Relaxed structures: Pt

In pure Pt, a fraction x of the Pt atoms was replaced by Ag. Every composition used one cell of 4 atoms, and the atoms and the lattice relaxed.

AgPt (P4/mmm), relaxed in PBE (GPAW):
{"group": "P4/mmm", "cell": {"a": 2.79, "c": 4.248}, "sites": [["Ag", "1a", 0, 0, 0], ["Pt", "1d", 0.5, 0.5, 0.5]]}

AgPt (P4/mmm), relaxed in rSCAN (VASP):
{"group": "P4/mmm", "cell": {"a": 2.769, "c": 4.221}, "sites": [["Ag", "1a", 0, 0, 0], ["Pt", "1d", 0.5, 0.5, 0.5]]}
